Relaxed structures: BaSe3

In BaSe3, every Se atom was replaced by S or Te. Each began in the structure of BaSe3, and the atoms and the lattice relaxed within its symmetry.

BaSe3 (C2/m), relaxed in r2SCAN+D3(BJ) (GPAW):
{"group": "C2/m", "cell": {"a": 10.452, "b": 5.071, "c": 4.458, "beta": 100.96}, "sites": [["Ba", "2a", 0, 0, 0], ["Se", "2d", 0, 0.5, 0.5], ["Se", "4i", 0.2422, 0.5, 0.4149]]}

BaSe3 (C2/m), relaxed in mBEEF (VASP):
{"group": "C2/m", "cell": {"a": 10.532, "b": 5.107, "c": 4.576, "beta": 100.45}, "sites": [["Ba", "2a", 0, 0, 0], ["Se", "2d", 0, 0.5, 0.5], ["Se", "4i", 0.2418, 0.5, 0.4268]]}

BaSe3 (C2/m), relaxed in HSE06 (VASP):
{"group": "C2/m", "cell": {"a": 10.457, "b": 5.058, "c": 4.514, "beta": 100.55}, "sites": [["Ba", "2a", 0, 0, 0], ["Se", "2d", 0, 0.5, 0.5], ["Se", "4i", 0.2421, 0.5, 0.4222]]}

BaSe3 (C2/m), relaxed in LDA (SIESTA):
{"group": "C2/m", "cell": {"a": 10.374, "b": 5.056, "c": 4.346, "beta": 101.4}, "sites": [["Ba", "2a", 0, 0, 0], ["Se", "2d", 0, 0.5, 0.5], ["Se", "4i", 0.2446, 0.5, 0.4032]]}

BaS3 (C2/m), unstable to distortion according to a learned potential, relaxed in r2SCAN (VASP):
{"group": "C2/m", "cell": {"a": 9.778, "b": 4.705, "c": 4.405, "beta": 100.08}, "sites": [["Ba", "2a", 0, 0, 0], ["S", "2d", 0, 0.5, 0.5], ["S", "4i", 0.2381, 0.5, 0.4301]]}

BaS3 (C2/m), unstable to distortion according to a learned potential, relaxed in PBEsol (Quantum ESPRESSO):
{"group": "C2/m", "cell": {"a": 9.619, "b": 4.642, "c": 4.357, "beta": 100.22}, "sites": [["Ba", "2a", 0, 0, 0], ["S", "2d", 0, 0.5, 0.5], ["S", "4i", 0.2395, 0.5, 0.4281]]}

BaS3 (C2/m), unstable to distortion according to a learned potential, relaxed in mBEEF (VASP):
{"group": "C2/m", "cell": {"a": 9.851, "b": 4.728, "c": 4.457, "beta": 99.79}, "sites": [["Ba", "2a", 0, 0, 0], ["S", "2d", 0, 0.5, 0.5], ["S", "4i", 0.2368, 0.5, 0.4357]]}

BaS3 (C2/m), unstable to distortion according to a learned potential, relaxed in HSE06 (VASP):
{"group": "C2/m", "cell": {"a": 9.727, "b": 4.664, "c": 4.416, "beta": 99.57}, "sites": [["Ba", "2a", 0, 0, 0], ["S", "2d", 0, 0.5, 0.5], ["S", "4i", 0.2379, 0.5, 0.4355]]}

BaS3 (C2/m), unstable to distortion according to a learned potential, relaxed in LDA (SIESTA):
{"group": "C2/m", "cell": {"a": 9.575, "b": 4.643, "c": 4.302, "beta": 99.94}, "sites": [["Ba", "2a", 0, 0, 0], ["S", "2d", 0, 0.5, 0.5], ["S", "4i", 0.2416, 0.5, 0.4248]]}

BaTe3 (C2/m), relaxed in PBEsol (Quantum ESPRESSO):
{"group": "C2/m", "cell": {"a": 11.39, "b": 5.598, "c": 4.577, "beta": 102.01}, "sites": [["Ba", "2a", 0, 0, 0], ["Te", "2d", 0, 0.5, 0.5], ["Te", "4i", 0.2495, 0.5, 0.3944]]}

BaTe3 (C2/m), relaxed in r2SCAN+D3(BJ) (GPAW):
{"group": "C2/m", "cell": {"a": 11.506, "b": 5.65, "c": 4.629, "beta": 101.5}, "sites": [["Ba", "2a", 0, 0, 0], ["Te", "2d", 0, 0.5, 0.5], ["Te", "4i", 0.249, 0.5, 0.4002]]}

BaTe3 (C2/m), relaxed in mBEEF (VASP):
{"group": "C2/m", "cell": {"a": 11.499, "b": 5.715, "c": 4.804, "beta": 99.93}, "sites": [["Ba", "2a", 0, 0, 0], ["Te", "2d", 0, 0.5, 0.5], ["Te", "4i", 0.248, 0, 0.579]]}

BaTe3 (C2/m), relaxed in HSE06 (VASP):
{"group": "C2/m", "cell": {"a": 11.481, "b": 5.662, "c": 4.695, "beta": 100.73}, "sites": [["Ba", "2a", 0, 0, 0], ["Te", "2d", 0, 0.5, 0.5], ["Te", "4i", 0.2494, 0, 0.5904]]}

BaTe3 (C2/m), relaxed in LDA (SIESTA):
{"group": "C2/m", "cell": {"a": 11.522, "b": 5.473, "c": 4.455, "beta": 102.78}, "sites": [["Ba", "2a", 0, 0, 0], ["Te", "2d", 0, 0.5, 0.5], ["Te", "4i", 0.2484, 0.5, 0.3688]]}

BaS3 (C2/m), held on the lattice of BaSe3, relaxed in r2SCAN (VASP):
{"group": "C2/m", "cell": {"a": 10.504, "b": 5.093, "c": 4.501, "beta": 101.01}, "sites": [["Ba", "2a", 0, 0, 0], ["S", "2d", 0, 0.5, 0.5], ["S", "4i", 0.2344, 0.5, 0.4842]]}

BaS3 (C2/m), held on the lattice of BaSe3, relaxed in PBEsol (Quantum ESPRESSO):
{"group": "C2/m", "cell": {"a": 10.339, "b": 5.028, "c": 4.43, "beta": 101.24}, "sites": [["Ba", "2a", 0, 0, 0], ["S", "2d", 0, 0.5, 0.5], ["S", "4i", 0.2346, 0.5, 0.4814]]}

BaS3 (C2/m), held on the lattice of BaSe3, relaxed in mBEEF (VASP):
{"group": "C2/m", "cell": {"a": 10.527, "b": 5.109, "c": 4.574, "beta": 100.41}, "sites": [["Ba", "2a", 0, 0, 0], ["S", "2d", 0, 0.5, 0.5], ["S", "4i", 0.2344, 0.5, 0.4916]]}

BaS3 (C2/m), held on the lattice of BaSe3, relaxed in HSE06 (VASP):
{"group": "C2/m", "cell": {"a": 10.456, "b": 5.058, "c": 4.514, "beta": 100.51}, "sites": [["Ba", "2a", 0, 0, 0], ["S", "2d", 0, 0.5, 0.5], ["S", "4i", 0.2304, 0.5, 0.4472]]}

BaS3 (C2/m), held on the lattice of BaSe3, relaxed in LDA (SIESTA):
{"group": "C2/m", "cell": {"a": 10.376, "b": 5.057, "c": 4.344, "beta": 101.39}, "sites": [["Ba", "2a", 0, 0, 0], ["S", "2d", 0, 0.5, 0.5], ["S", "4i", 0.2352, 0.5, 0.4771]]}
